Relaxed structures: OsSi

In OsSi, every Os atom was replaced by Fe, Co, Ru or Ir. Each began in the structure of OsSi, and the atoms and the lattice relaxed within its symmetry.

CoSi (Pm-3m), held on the lattice of OsSi, spin-polarized, relaxed in PBEsol (Quantum ESPRESSO):
{"group": "Pm-3m", "cell": {"a": 2.934}, "sites": [["Co", "1a", 0, 0, 0], ["Si", "1b", 0.5, 0.5, 0.5]]}
